Relaxed structures: Hf2CN

The amount of Ti in Hf2CN was varied, by putting it in place of one Hf atom in cells of 28, 16 and 8 atoms. In each cell the atoms and the lattice relaxed.

Ti substituting for Hf in Hf2CN (R-3m), 7.14% Ti, relaxed in PBEsol (Quantum ESPRESSO):
{"group": "R3", "cell": {"a": 8.49, "c": 15.739}, "sites": [["C", "3a", 0, 0, 0.3573], ["C", "9b", 0.0467, 0.8126, 0.0248], ["C", "9b", 0.1429, 0.4283, 0.3573], ["Hf", "3a", 0, 0, 0.6084], ["Hf", "9b", 0.0462, 0.8097, 0.2742], ["Hf", "9b", 0.0497, 0.8092, 0.7731], ["Hf", "9b", 0.1417, 0.4262, 0.1064], ["Hf", "9b", 0.1438, 0.4294, 0.6087], ["N", "3a", 0, 0, 0.8572], ["N", "9b", 0.0472, 0.8091, 0.5238], ["N", "9b", 0.1444, 0.4313, 0.8565], ["Ti", "3a", 0, 0, 0.1025]]}

Ti substituting for Hf in Hf2CN (R-3m), 12.5% Ti, relaxed in PBEsol (Quantum ESPRESSO):
{"group": "R3m", "cell": {"a": 6.4, "c": 15.687}, "sites": [["C", "3a", 0, 0, 0.9999], ["C", "9b", 0.0055, 0.5027, 0.9988], ["Hf", "3a", 0, 0, 0.7474], ["Hf", "9b", 0.001, 0.5005, 0.7496], ["Hf", "9b", 0.1673, 0.3346, 0.5835], ["N", "3a", 0, 0, 0.5], ["N", "9b", 0.1677, 0.3354, 0.834], ["Ti", "3a", 0, 0, 0.255]]}

Ti substituting for Hf in Hf2CN (R-3m), 25% Ti, relaxed in PBEsol (Quantum ESPRESSO):
8
Lattice="-1.5897 -2.7534 0 -3.1794 0 0 1.5897 0.9178 -10.3308" pbc="T T T"
Hf -1.59 -0.918 -9.115
C 0 0 -7.781
Hf -3.179 -1.836 -6.476
N -1.59 -0.918 -5.138
Hf 0 0 -3.779
C -3.179 -1.836 -2.487
Ti -1.59 -0.918 -1.31
N 0 0 -0.072
